Relaxed structures from a DFT study of Ge on Al's site in MgAl2O4 (Fd-3m)

They can include metastable forms and reference structures, such as a clean host or a free molecule. Learned potentials proposed many of the starting structures, and made any amorphous part.

A periodic cell (Al23GeMg12O48, charge +1), relaxed in r2SCAN:
84
Lattice="-8.0847 -4.0424 4.0424 -4.0424 4.0424 8.0847 -4.0424 8.0847 -4.0424" pbc="T T T"
Al -4.038 6.093 -1.993
O -5.94 6.169 -1.913
O -9.997 3.933 -0.104
O -4.145 6.168 -0.107
O -5.949 7.972 -0.112
Al -2.019 2.019 0.004
Al -8.079 4.042 -0.003
Al -6.06 6.065 0
O -3.928 1.913 0.108
O -6.175 4.157 0.11
O -7.976 5.958 0.106
Mg -7.06 1.008 1.012
Mg -11.115 5.066 1.01
Mg -7.055 9.114 0.991
O -3.927 0.106 1.911
O -10.224 1.9 1.901
O -2.129 1.91 1.912
O -7.98 4.152 1.914
O -6.184 5.957 1.913
Al -2.021 0.004 2.017
Al -4.04 2.02 2.02
Al -6.059 4.039 2.024
Al -8.085 6.036 1.993
O -8.191 -0.104 2.126
Al -10.074 -0.001 2.05
O -5.95 2.132 2.131
O -12.228 3.934 2.128
O -4.154 3.933 2.133
O -9.984 6.185 2.14
O -8.185 7.984 2.14
Mg -5.053 -1.008 3.021
Mg -9.092 3.019 3.032
Mg -5.032 7.058 3.014
O -8.194 -1.905 3.931
O -9.999 -0.105 3.933
O -4.152 2.131 3.932
O -5.954 3.932 3.933
O -8.187 6.185 3.94
O -9.983 7.983 3.941
Al -8.083 0 4.042
Al -6.061 2.022 4.038
Al -12.129 4.042 4.046
Al -4.039 4.044 4.043
Al -10.134 6.034 4.04
Ge -8.082 8.085 4.04
O -10.211 4.15 4.145
O -12.02 5.958 4.148
O -6.182 8.186 4.145
O -7.98 9.984 4.146
O -6.167 0.104 4.152
O -7.972 1.905 4.154
Mg -11.112 1.007 5.066
Mg -7.056 5.038 5.069
Mg -11.134 9.112 5.07
O -12.015 4.156 5.949
O -10.212 5.957 5.941
O -7.98 8.186 5.942
Al -6.09 0.001 6.035
O -7.973 0.105 5.957
O -6.169 1.9 5.956
O -3.932 4.153 5.957
Al -8.086 2.023 6.064
Al -10.102 4.038 6.066
Al -12.125 6.063 6.064
O -9.993 2.132 6.174
O -8.192 3.932 6.172
O -14.038 6.172 6.185
O -5.955 6.184 6.171
O -12.236 7.971 6.177
Mg -9.104 -1.008 7.071
Mg -5.067 3.046 7.058
Mg -9.111 7.058 7.092
O -8.193 2.13 7.973
O -9.991 3.934 7.972
O -12.231 6.169 7.979
Al -10.105 2.021 8.085
Al -8.082 4.043 8.086
Al -14.117 6.091 8.086
O -10.215 0.107 8.197
O -12.017 1.914 8.196
O -6.168 4.152 8.192
O -10.213 1.912 9.996
Al -10.107 0.006 10.103
Al -12.121 2.02 10.105

A periodic cell (Al23GeMg12O48, charge -1), relaxed in r2SCAN:
84
Lattice="-8.0847 -4.0424 4.0424 -4.0424 4.0424 8.0847 -4.0424 8.0847 -4.0424" pbc="T T T"
Al -3.986 6.122 -1.956
Al -6.064 8.088 -2.007
O -5.928 6.178 -1.915
O -9.932 3.973 -0.131
O -5.987 7.974 -0.098
Al -2.015 2.028 0.005
Al -8.038 4.048 -0.039
Al -6.061 6.07 0.006
O -4.174 6.223 -0.044
O -3.928 1.911 0.119
O -6.132 4.168 0.105
O -7.951 5.92 0.057
Mg -7.094 1.018 1.015
Mg -11.154 4.974 0.973
Mg -7.08 9.106 1.02
O -7.944 4.117 1.846
O -3.934 0.111 1.92
O -2.132 1.918 1.922
O -6.19 5.961 1.926
O -8.284 7.88 1.882
O -10.143 1.995 1.984
Al -4.038 2.026 2.026
Al -6.056 4.05 2.015
Al -8.131 6.014 1.97
Al -10.049 0.067 2.077
O -5.943 2.135 2.13
O -4.142 3.942 2.131
O -10.059 6.113 2.068
O -8.149 -0.112 2.181
O -12.258 3.973 2.195
Mg -5.049 7.075 3.047
Mg -5.05 -1.005 3.056
Mg -9.044 3.129 3.083
O -8.3 5.861 3.829
O -10.252 7.88 3.843
O -8.197 -1.935 3.93
O -4.146 2.143 3.933
O -5.938 3.935 3.936
O -9.946 -0.112 3.977
Al -6.058 2.025 4.047
Al -4.032 4.048 4.041
Al -10.159 6.013 3.995
Al -8.075 0.005 4.052
O -6.204 0.123 4.123
Al -12.167 4.048 4.09
Ge -8.071 8.07 4.067
O -7.961 1.946 4.166
O -10.282 4.116 4.183
O -12.071 5.92 4.177
O -5.885 8.306 4.259
O -7.874 10.26 4.253
Mg -11.112 1.018 5.033
Mg -11.109 9.107 5.048
Mg -7.068 5.047 5.058
O -8.004 0.123 5.922
O -3.927 4.159 5.95
O -10.201 5.962 5.937
Al -6.101 -0.049 6.026
O -6.161 1.901 5.966
O -12.022 4.168 5.996
Al -8.08 2.025 6.069
Al -10.113 4.05 6.071
Al -12.122 6.071 6.067
O -12.226 7.975 6.141
Al -14.134 8.088 6.063
O -9.997 2.135 6.184
O -8.191 3.935 6.188
O -14.042 6.178 6.199
O -5.955 6.198 6.172
O -7.867 8.307 6.242
Mg -9.071 -1.005 7.077
Mg -5.045 3.044 7.082
Mg -9.08 7.075 7.079
O -8.195 2.143 7.981
O -9.996 3.942 7.985
O -12.171 6.222 7.953
Al -10.102 2.026 8.089
Al -8.087 4.048 8.095
Al -14.084 6.12 8.14
O -10.207 0.11 8.194
O -12.008 1.911 8.2
O -6.177 4.159 8.2
O -10.205 1.918 9.995
Al -12.122 2.028 10.112

A periodic cell (Al23GeMg12O48, atomic moments summing to 0.9 μB), relaxed in r2SCAN:
84
Lattice="-8.0847 -4.0424 4.0424 -4.0424 4.0424 8.0847 -4.0424 8.0847 -4.0424" pbc="T T T"
Al -4.011 6.107 -1.973
Al -6.061 8.089 -2.013
O -5.933 6.175 -1.91
O -9.963 3.956 -0.112
O -4.154 6.197 -0.073
O -5.964 7.974 -0.103
Al -2.017 2.028 0.007
Al -8.057 4.047 -0.017
Al -6.059 6.069 0.005
O -3.926 1.913 0.118
O -6.153 4.164 0.114
O -7.964 5.941 0.085
Mg -7.071 1.015 1.018
Mg -11.133 5.027 0.995
Mg -7.062 9.114 1.002
O -3.928 0.111 1.917
O -10.181 1.947 1.946
O -2.129 1.915 1.919
O -7.962 4.138 1.887
O -6.184 5.962 1.922
Al -4.037 2.026 2.027
Al -6.056 4.048 2.024
Al -8.105 6.029 1.985
O -8.235 7.933 2.001
Al -10.064 0.032 2.063
O -5.945 2.137 2.134
O -4.146 3.941 2.136
O -10.021 6.15 2.107
O -8.17 -0.103 2.155
O -12.239 3.956 2.164
Mg -5.05 -1.005 3.039
Mg -5.034 7.065 3.03
Mg -9.068 3.068 3.059
O -8.195 -1.916 3.933
O -4.148 2.139 3.935
O -5.945 3.935 3.938
O -8.239 6.034 3.889
O -10.126 7.933 3.892
O -9.972 -0.103 3.957
Al -8.079 0.005 4.048
Al -6.058 2.025 4.046
Al -4.034 4.047 4.045
Al -10.142 6.029 4.022
Ge -8.079 8.089 4.049
O -6.186 0.114 4.139
Al -12.144 4.047 4.07
O -7.964 1.927 4.163
O -10.241 4.138 4.165
O -12.042 5.941 4.164
O -6.029 8.248 4.205
O -7.923 10.136 4.205
Mg -11.109 1.015 5.057
Mg -7.059 5.043 5.068
Mg -11.125 9.114 5.066
O -7.988 0.114 5.941
O -10.206 5.962 5.943
Al -6.094 -0.021 6.033
O -6.164 1.903 5.964
O -12.014 4.164 5.975
O -3.928 4.16 5.956
Al -8.081 2.025 6.07
Al -10.103 4.048 6.071
Al -12.122 6.069 6.069
Al -14.141 8.089 6.067
O -7.923 8.248 6.098
O -9.993 2.137 6.182
O -8.189 3.935 6.183
O -14.038 6.175 6.195
O -5.953 6.192 6.174
O -12.231 7.974 6.164
Mg -9.089 -1.005 7.077
Mg -5.057 3.052 7.07
Mg -9.097 7.065 7.094
O -8.193 2.139 7.979
O -9.992 3.941 7.981
O -12.201 6.197 7.973
Al -10.101 2.026 8.09
Al -8.082 4.047 8.093
Al -14.1 6.107 8.116
O -10.21 0.111 8.199
O -12.009 1.913 8.201
O -6.172 4.16 8.2
O -10.209 1.915 9.998
Al -12.121 2.028 10.111

A periodic cell (Al51GeMg26O104, charge +1), relaxed in r2SCAN:
182
Lattice="12.1271 4.0424 0 4.0424 0 12.1271 0 -12.1271 4.0424" pbc="T T T"
Mg 9.101 1.007 1.007
O 1.91 -2.135 1.91
O 9.998 -2.129 1.911
O 4.146 0.108 1.914
O 12.236 0.107 1.912
Al 2.021 -4.044 2.023
Al 8.085 -2.02 2.02
Al 6.067 -0.006 2.021
Al 12.125 2.019 2.019
O 3.932 -4.153 2.132
O 6.172 -1.911 2.129
O 7.975 -0.107 2.13
O 10.215 2.131 2.131
Mg 7.076 -5.051 3.026
Mg 3.032 -1.025 3.031
Mg 11.116 -1.012 3.036
O 6.172 -8.199 3.932
O 3.931 -5.955 3.933
O 12.015 -5.953 3.934
O 2.131 -4.154 3.937
O 10.212 -4.153 3.934
O 7.974 -1.912 3.931
O 6.173 -0.111 3.93
O 12.018 2.13 3.93
Al 8.086 -8.087 4.04
Al 2.021 -6.061 4.038
Al 10.101 -6.065 4.041
Al 4.043 -4.042 4.041
Al 12.117 -4.044 4.036
Al 6.065 -2.024 4.041
Al 8.087 -0.003 4.042
Al 10.107 2.019 4.042
O 1.915 0.107 4.147
O 4.147 -10.213 4.152
O 1.914 -7.98 4.15
O 9.995 -7.974 4.152
O 8.188 -6.174 4.153
O 5.955 -3.937 4.154
O 4.154 -2.134 4.154
O 12.239 -2.137 4.155
O 9.996 0.11 4.154
O 8.195 1.911 4.154
Mg 5.073 -7.056 5.034
Mg 1.009 -11.117 5.051
Mg 9.091 -3.032 5.053
Mg 5.072 0.992 5.071
Mg 13.135 1.011 5.052
O 5.938 -10.214 5.957
Al 4.039 -10.136 6.035
Al 1.992 -8.088 6.035
O 8.192 -7.974 5.953
O 1.914 -6.189 5.957
O 9.992 -6.174 5.954
O 4.155 -3.933 5.955
O 12.234 -3.938 5.957
O 5.954 -2.131 5.955
O 8.192 0.111 5.953
O 9.997 1.912 5.955
Al 10.106 -8.086 6.061
Al 8.088 -6.065 6.059
Al 6.064 -4.037 6.061
Al 4.042 -2.021 6.064
Al 12.12 -2.018 6.064
Al 2.02 -0.006 6.066
Al 10.106 0 6.063
Al 8.092 2.017 6.063
O 2.137 -9.989 6.18
O 3.942 -8.185 6.182
O 12.018 -8.195 6.174
O 6.17 -5.956 6.189
O 7.973 -4.155 6.179
O 2.13 -1.912 6.172
O 10.215 -1.913 6.172
O 3.93 -0.11 6.172
O 12.02 -0.112 6.173
Mg 7.093 -9.116 7.055
Mg 11.104 -5.053 7.073
Mg 3.012 -5.034 7.056
Mg 7.076 -1.012 7.075
O 3.941 -9.988 7.984
O 2.138 -8.186 7.984
O 10.216 -8.196 7.973
O 7.977 -5.957 7.98
O 6.17 -4.15 7.98
O 3.93 -1.908 7.974
O 12.016 -1.912 7.973
O 10.215 -0.11 7.973
Al 1.991 -10.135 8.081
Ge 4.043 -8.084 8.085
Al 12.12 -8.093 8.083
Al 6.093 -6.034 8.089
Al 8.091 -4.035 8.087
Al 10.104 -2.019 8.085
Al 4.041 0 8.086
Al 12.124 0.003 8.085
Al 14.147 2.025 8.085
O 5.947 -7.985 8.185
O 4.143 -6.181 8.185
O 12.234 -6.171 8.189
O 9.995 -3.932 8.197
O 8.193 -2.13 8.197
O 5.953 0.111 8.19
O 14.039 0.111 8.197
O 12.238 1.912 8.196
Mg 9.106 -7.075 9.096
Mg 5.053 -3.018 9.096
Mg 13.119 -3.011 9.115
Mg 9.095 1.012 9.09
O 4.142 -7.985 9.988
O 12.239 -7.972 9.99
O 5.947 -6.181 9.99
O 14.041 -6.171 9.981
O 8.193 -3.932 9.996
O 9.996 -2.131 9.996
O 4.151 0.11 9.995
O 12.237 0.106 9.997
O 14.039 1.911 9.997
Al 6.092 -8.082 10.135
Al 12.123 -6.063 10.11
Al 4.046 -6.034 10.135
Al 10.105 -4.041 10.108
Al 8.086 -2.019 10.107
Al 6.063 0.001 10.104
Al 14.145 0.006 10.105
Al 12.127 2.02 10.106
O 6.171 -9.982 10.213
O 7.977 -8.19 10.213
O 10.218 -5.953 10.215
O 3.938 -4.151 10.213
O 12.019 -4.154 10.216
O 6.175 -1.908 10.217
O 14.274 -1.913 10.213
O 7.975 -0.107 10.214
O 10.214 2.128 10.216
Mg 3.011 -9.114 11.136
Mg 11.121 -9.095 11.115
Mg 7.075 -5.052 11.118
Mg 11.111 -1.007 11.119
Mg 15.158 3.034 11.117
O 7.972 -9.991 12.014
O 6.171 -8.19 12.019
O 14.256 -8.19 12.015
O 3.938 -5.956 12.018
O 12.022 -5.953 12.016
O 10.216 -4.153 12.017
O 7.975 -1.912 12.018
O 6.174 -0.108 12.018
O 14.265 -0.113 12.013
O 12.016 2.128 12.02
Al 6.063 -10.11 12.131
Al 8.094 -8.083 12.133
Al 10.109 -6.062 12.128
Al 4.044 -4.035 12.135
Al 12.125 -4.041 12.129
Al 6.064 -2.021 12.127
Al 14.145 -2.02 12.133
Al 8.083 -0.007 12.12
Al 10.109 2.02 12.121
O 4.153 -10.215 12.237
O 9.999 -7.974 12.235
O 8.195 -6.174 12.236
O 5.953 -3.934 12.237
O 14.039 -3.929 12.237
O 4.152 -2.13 12.236
O 12.238 -2.128 12.234
O 9.99 0.113 12.24
Mg 5.052 -7.074 13.148
Mg 13.135 -7.076 13.142
Mg 9.096 -3.034 13.137
O 5.953 -10.215 14.037
O 8.195 -7.974 14.037
O 9.996 -6.175 14.038
O 12.237 -3.93 14.036
Al 4.04 -10.108 14.15
Al 10.108 -8.087 14.146
Al 8.086 -6.062 14.147
Al 14.146 -4.041 14.15
O 3.931 -8.195 14.26
O 12.016 -8.197 14.26
O 6.173 -5.955 14.26
O 14.257 -5.952 14.258
Mg 7.075 -9.096 15.149

A periodic cell (Al51GeMg26O104, charge -1), relaxed in r2SCAN:
182
Lattice="12.1271 4.0424 0 4.0424 0 12.1271 0 -12.1271 4.0424" pbc="T T T"
Mg 9.081 1.015 1.02
O 4.164 0.047 1.842
O 1.917 -2.11 1.928
O 9.988 -2.127 1.916
O 12.237 0.14 1.935
Al 2.026 -4.024 2.035
Al 8.086 -2.018 2.024
Al 6.061 -0.003 2.017
Al 12.125 2.034 2.04
O 3.94 -4.141 2.139
O 6.183 -1.914 2.137
O 7.973 -0.108 2.139
O 10.201 2.128 2.137
Mg 7.085 -5.042 3.044
Mg 3.041 -0.97 3.046
Mg 11.109 -0.996 3.022
O 6.187 -8.197 3.943
O 11.998 -5.957 3.904
O 3.935 -5.942 3.938
O 10.199 -4.151 3.904
O 2.135 -4.146 3.938
O 7.977 -1.911 3.936
O 6.176 -0.113 3.936
O 11.987 2.118 3.947
Al 8.09 -8.086 4.048
Al 2.017 -6.065 4.035
Al 10.102 -6.064 4.033
Al 4.045 -4.034 4.049
Al 12.101 -4.028 4.003
Al 6.065 -2.016 4.047
Al 10.086 2.012 4.047
O 4.163 -10.278 4.095
O 1.853 -7.967 4.092
O 12.23 -2.104 4.137
Al 8.078 -0.002 4.052
O 9.999 -7.978 4.152
O 8.198 -6.175 4.154
O 5.957 -3.926 4.157
O 4.154 -2.121 4.155
O 1.836 0.048 4.169
O 9.987 0.104 4.156
O 8.186 1.902 4.164
Mg 0.955 -11.171 4.999
Mg 9.116 -3.02 5.043
Mg 5.053 -7.075 5.053
Mg 5.052 1.009 5.057
Mg 13.14 1.018 5.051
O 3.831 -8.299 5.905
O 1.914 -6.192 5.946
O 10.008 -6.171 5.944
O 12.182 -3.924 5.885
Al 3.983 -10.169 6.006
O 5.937 -10.219 5.956
Al 1.965 -8.144 6.002
O 8.198 -7.972 5.952
O 4.16 -3.926 5.954
O 5.958 -2.123 5.953
O 8.194 0.108 5.962
O 9.996 1.902 5.961
O 2.056 -10.068 6.098
Al 10.097 -8.085 6.07
Al 8.098 -6.053 6.068
O 7.993 -4.139 6.144
Al 6.078 -4.036 6.07
Al 4.046 -2.019 6.067
Al 12.133 -2.02 6.052
Al 10.11 0.002 6.066
Al 14.138 4.038 6.064
O 11.992 -8.205 6.185
O 6.184 -5.949 6.193
O 2.134 -1.918 6.181
O 10.224 -1.899 6.172
O 3.931 -0.114 6.18
O 12.026 -0.105 6.171
Mg 7.079 -9.09 7.084
Mg 3.04 -5.052 7.076
Mg 11.143 -5.053 7.071
Mg 7.08 -1.013 7.08
O 3.817 -10.313 7.862
O 1.862 -8.299 7.87
Al 1.961 -10.169 8.028
O 10.184 -8.211 7.986
O 8.045 -5.887 7.966
O 6.244 -4.096 7.968
O 3.938 -1.916 7.98
O 12.034 -1.899 7.97
O 10.233 -0.102 7.977
Ge 4.052 -8.092 8.094
Al 12.085 -8.11 8.112
Al 6.134 -6.003 8.146
Al 8.131 -4.013 8.064
Al 10.133 -2.009 8.086
Al 4.045 -0.004 8.083
Al 12.142 0.005 8.081
Al 14.154 2.02 8.086
O 12.178 -6.232 8.208
O 10.034 -3.912 8.189
O 8.228 -2.115 8.185
O 5.955 0.107 8.194
O 14.046 0.114 8.197
O 12.243 1.913 8.197
O 6.256 -7.86 8.313
O 4.26 -5.915 8.299
Mg 9.072 -7.071 9.103
Mg 5.055 -3.058 9.091
Mg 13.142 -3.034 9.092
Mg 9.113 0.999 9.111
O 12.222 -7.983 10.033
O 14.036 -6.177 9.982
O 8.226 -3.918 9.989
O 10.017 -2.123 9.994
O 4.151 0.101 9.994
O 12.248 0.111 9.993
O 14.037 1.916 9.996
Al 8.087 -10.103 10.125
O 6.032 -6.092 10.074
Al 12.121 -6.07 10.107
Al 10.122 -4.038 10.104
Al 8.095 -2.029 10.093
Al 6.065 -0.013 10.098
Al 14.159 0.005 10.114
Al 12.134 2.021 10.109
O 6.178 -9.974 10.229
Al 6.132 -8.019 10.178
Al 4.108 -6.003 10.172
O 10.21 -5.951 10.229
O 12.022 -4.151 10.223
O 6.177 -1.925 10.205
O 14.282 -1.906 10.222
O 7.983 -0.134 10.198
O 10.232 2.131 10.218
O 8.041 -8.2 10.295
O 4.268 -7.86 10.298
O 3.932 -4.094 10.28
Mg 3.039 -9.091 11.123
Mg 11.102 -9.105 11.134
Mg 11.139 -1.013 11.111
Mg 15.157 3.026 11.114
Mg 7.137 -4.993 11.176
O 7.991 -10.022 12.04
O 14.26 -8.198 12.019
O 12.021 -5.948 12.022
O 10.218 -4.145 12.023
O 7.985 -1.933 11.997
O 6.176 -0.13 11.997
O 14.236 -0.095 12.028
O 12.021 2.132 12.021
Al 6.076 -10.102 12.141
O 6.244 -8.2 12.089
Al 10.117 -6.059 12.142
O 3.929 -5.882 12.084
Al 12.128 -4.037 12.127
Al 6.069 -2.018 12.131
Al 14.157 -2.01 12.133
Al 8.104 -0.031 12.095
Al 10.107 2.014 12.128
O 4.157 -10.224 12.239
Al 8.121 -8.097 12.175
Al 4.032 -4.006 12.162
O 14.032 -3.926 12.233
O 12.243 -2.128 12.24
O 10.029 0.101 12.228
O 10.021 -7.973 12.274
O 8.221 -6.167 12.271
O 5.96 -3.906 12.263
O 4.152 -2.106 12.261
Mg 5.058 -7.069 13.12
Mg 13.134 -7.08 13.132
Mg 9.104 -3.021 13.147
O 5.955 -10.228 14.048
O 12.233 -3.929 14.035
Al 4.039 -10.109 14.137
O 8.219 -7.974 14.076
O 10.013 -6.166 14.059
Al 14.14 -4.044 14.132
O 3.917 -8.192 14.228
Al 10.123 -8.079 14.173
Al 8.095 -6.058 14.166
O 14.249 -5.957 14.243
O 12.029 -8.195 14.267
O 6.179 -5.938 14.254
Mg 7.076 -9.098 15.178

A periodic cell (Al51GeMg26O104, atomic moments summing to 0.9 μB), relaxed in r2SCAN:
182
Lattice="12.1271 4.0424 0 4.0424 0 12.1271 0 -12.1271 4.0424" pbc="T T T"
Mg 9.089 1.01 1.012
O 1.911 -2.126 1.916
O 9.993 -2.131 1.912
O 4.151 0.081 1.883
O 12.236 0.12 1.92
Al 2.022 -4.037 2.026
Al 8.084 -2.02 2.02
Al 6.06 -0.003 2.018
Al 12.124 2.025 2.028
O 3.935 -4.147 2.134
O 6.176 -1.912 2.132
O 7.972 -0.108 2.133
O 10.208 2.128 2.131
Mg 7.079 -5.047 3.034
Mg 3.033 -1.006 3.034
Mg 11.111 -1.005 3.028
O 6.178 -8.2 3.935
O 12.006 -5.954 3.921
O 3.931 -5.949 3.933
O 2.132 -4.152 3.937
O 10.205 -4.153 3.919
O 7.976 -1.911 3.931
O 6.173 -0.113 3.93
O 12.004 2.124 3.936
Al 8.086 -8.087 4.043
Al 2.017 -6.065 4.038
Al 10.101 -6.065 4.036
Al 4.044 -4.04 4.044
Al 12.109 -4.037 4.021
Al 6.065 -2.022 4.043
Al 8.082 -0.003 4.045
Al 10.097 2.014 4.042
O 4.152 -10.244 4.124
O 1.883 -7.975 4.121
O 9.995 -7.977 4.15
O 12.232 -2.121 4.144
O 8.191 -6.175 4.153
O 5.955 -3.933 4.155
O 4.154 -2.13 4.152
O 1.88 0.08 4.153
O 9.99 0.106 4.154
O 8.191 1.906 4.158
Mg 0.984 -11.142 5.027
Mg 5.063 -7.065 5.038
Mg 9.102 -3.027 5.047
Mg 13.135 1.013 5.05
Mg 5.061 0.996 5.063
O 9.997 -6.175 5.948
O 12.207 -3.932 5.922
Al 4.012 -10.152 6.019
O 5.937 -10.215 5.956
O 3.882 -8.245 6.037
Al 1.976 -8.116 6.017
O 8.195 -7.972 5.951
O 1.913 -6.19 5.953
O 4.157 -3.929 5.953
O 5.955 -2.127 5.953
O 8.192 0.11 5.957
O 9.996 1.907 5.954
O 2.098 -10.028 6.141
Al 10.102 -8.087 6.063
Al 8.089 -6.059 6.064
Al 6.071 -4.037 6.066
Al 4.043 -2.021 6.064
Al 12.125 -2.022 6.056
Al 10.106 0 6.064
Al 8.087 2.022 6.072
Al 14.142 4.037 6.061
O 12.006 -8.2 6.178
O 6.174 -5.953 6.19
O 7.983 -4.146 6.162
O 2.13 -1.916 6.174
O 10.217 -1.907 6.173
O 3.928 -0.113 6.175
O 12.021 -0.11 6.171
Mg 7.089 -9.104 7.066
Mg 11.118 -5.055 7.07
Mg 3.024 -5.038 7.064
Mg 7.077 -1.013 7.077
O 3.88 -10.137 7.924
O 1.994 -8.245 7.924
O 10.201 -8.204 7.977
O 8.007 -5.926 7.974
O 6.205 -4.123 7.975
O 3.931 -1.913 7.975
O 12.021 -1.906 7.969
O 10.222 -0.106 7.973
Al 1.975 -10.152 8.055
Ge 4.042 -8.084 8.084
Al 12.105 -8.101 8.094
Al 6.111 -6.018 8.115
Al 8.107 -4.026 8.076
Al 10.115 -2.014 8.085
Al 4.041 -0.003 8.084
Al 12.131 0.003 8.082
Al 14.147 2.022 8.085
O 6.094 -7.923 8.247
O 12.206 -6.201 8.195
O 4.204 -6.038 8.244
O 10.011 -3.923 8.193
O 8.208 -2.125 8.191
O 5.953 0.109 8.191
O 14.04 0.113 8.197
O 12.237 1.911 8.196
Mg 9.094 -7.073 9.1
Mg 5.053 -3.035 9.093
Mg 13.123 -3.023 9.104
Mg 9.101 1.005 9.099
O 12.229 -7.981 10.007
O 14.039 -6.174 9.981
O 5.987 -6.141 10.029
O 8.206 -3.927 9.991
O 10.004 -2.128 9.996
O 4.15 0.105 9.993
O 12.241 0.108 9.994
O 14.037 1.913 9.995
O 4.203 -7.923 10.135
Al 12.123 -6.068 10.105
Al 10.11 -4.04 10.106
Al 8.088 -2.024 10.1
Al 6.063 -0.005 10.101
Al 14.152 0.004 10.109
Al 12.128 2.02 10.107
O 6.172 -9.98 10.217
O 8.005 -8.195 10.249
Al 6.109 -8.054 10.153
Al 4.074 -6.018 10.152
O 10.216 -5.952 10.221
O 12.017 -4.155 10.218
O 3.934 -4.123 10.244
O 6.174 -1.915 10.212
O 14.275 -1.911 10.214
O 7.976 -0.12 10.208
O 10.22 2.13 10.216
Mg 3.022 -9.104 11.132
Mg 11.11 -9.1 11.123
Mg 7.101 -5.027 11.143
Mg 11.123 -1.009 11.115
Mg 15.157 3.029 11.115
O 7.981 -10.006 12.026
O 6.202 -8.194 12.049
O 14.257 -8.195 12.015
O 12.02 -5.952 12.017
O 3.933 -5.924 12.047
O 10.217 -4.15 12.02
O 7.978 -1.921 12.008
O 6.175 -0.119 12.008
O 14.25 -0.105 12.021
O 12.015 2.129 12.019
Al 6.068 -10.105 12.132
Al 8.102 -8.09 12.149
Al 10.111 -6.063 12.133
Al 4.037 -4.024 12.145
Al 12.126 -4.04 12.126
Al 6.064 -2.021 12.128
Al 14.151 -2.015 12.13
Al 8.091 -0.018 12.11
Al 10.104 2.016 12.125
O 4.154 -10.22 12.237
O 8.205 -6.173 12.25
O 5.953 -3.923 12.247
O 14.034 -3.927 12.235
O 4.15 -2.121 12.247
O 12.239 -2.129 12.235
O 10.005 0.105 12.233
O 10.006 -7.975 12.251
Mg 5.055 -7.071 13.138
Mg 13.133 -7.08 13.135
Mg 9.098 -3.029 13.14
O 5.951 -10.221 14.039
O 10.004 -6.171 14.047
O 12.233 -3.93 14.034
Al 4.038 -10.109 14.144
O 8.205 -7.974 14.053
Al 14.141 -4.044 14.14
O 3.922 -8.195 14.244
Al 10.114 -8.083 14.156
Al 8.09 -6.06 14.154
O 14.251 -5.957 14.25
O 12.021 -8.197 14.263
O 6.176 -5.948 14.258
Mg 7.072 -9.098 15.159

A periodic cell (Al23GeMg12O48, charge +1), relaxed in HSE06:
84
Lattice="-8.0847 -4.0424 4.0424 -4.0424 4.0424 8.0847 -4.0424 8.0847 -4.0424" pbc="T T T"
Al -4.039 6.088 -1.996
O -5.938 6.173 -1.913
O -9.997 3.931 -0.103
O -4.147 6.17 -0.111
O -5.946 7.968 -0.111
Al -2.02 2.021 0.003
Al -8.079 4.043 -0.004
Al -6.063 6.062 -0.001
O -3.927 1.91 0.112
O -6.176 4.155 0.113
O -7.979 5.959 0.109
Mg -7.061 1.007 1.013
Mg -11.116 5.067 1.009
Mg -7.054 9.112 0.991
O -3.926 0.111 1.907
O -10.224 1.9 1.9
O -2.131 1.91 1.909
O -7.979 4.153 1.914
O -6.183 5.956 1.912
Al -10.081 -0.002 2.045
Al -2.023 0.005 2.019
Al -4.041 2.023 2.023
Al -6.057 4.037 2.025
Al -8.083 6.037 1.994
O -8.198 -0.104 2.127
O -5.952 2.132 2.131
O -12.228 3.93 2.128
O -4.153 3.936 2.133
O -9.983 6.186 2.142
O -8.18 7.986 2.155
Mg -5.053 -1.007 3.018
Mg -9.092 3.018 3.034
Mg -5.03 7.055 3.015
O -8.195 -1.903 3.93
O -9.997 -0.104 3.928
O -4.153 2.129 3.934
O -5.955 3.932 3.933
O -8.181 6.196 3.941
O -9.973 7.988 3.943
Al -8.082 0 4.043
Al -6.06 2.023 4.038
Al -12.128 4.044 4.045
Al -4.041 4.04 4.041
Al -10.128 6.039 4.042
Ge -8.083 8.085 4.045
O -10.211 4.155 4.146
O -12.014 5.959 4.147
O -6.192 8.183 4.138
O -7.984 9.975 4.141
O -6.167 0.105 4.154
O -7.969 1.903 4.155
Mg -11.113 1.008 5.063
Mg -7.055 5.04 5.07
Mg -11.133 9.113 5.071
O -12.012 4.157 5.949
O -10.213 5.955 5.941
O -7.986 8.182 5.934
Al -6.087 0.002 6.037
O -7.97 0.104 5.959
O -6.171 1.899 5.954
O -3.93 4.154 5.954
Al -8.088 2.022 6.064
Al -10.099 4.038 6.067
Al -12.125 6.065 6.062
O -9.994 2.133 6.173
O -8.191 3.931 6.17
O -14.037 6.17 6.187
O -5.951 6.186 6.172
O -12.237 7.971 6.178
Mg -9.107 -1.007 7.072
Mg -5.068 3.048 7.056
Mg -9.11 7.055 7.095
O -8.191 2.13 7.971
O -9.993 3.934 7.971
O -12.236 6.169 7.979
Al -10.102 2.022 8.084
Al -8.085 4.042 8.083
Al -14.121 6.09 8.086
O -10.218 0.11 8.199
O -12.013 1.909 8.198
O -6.171 4.155 8.195
O -10.215 1.908 9.994
Al -10.107 0.003 10.103
Al -12.121 2.02 10.106
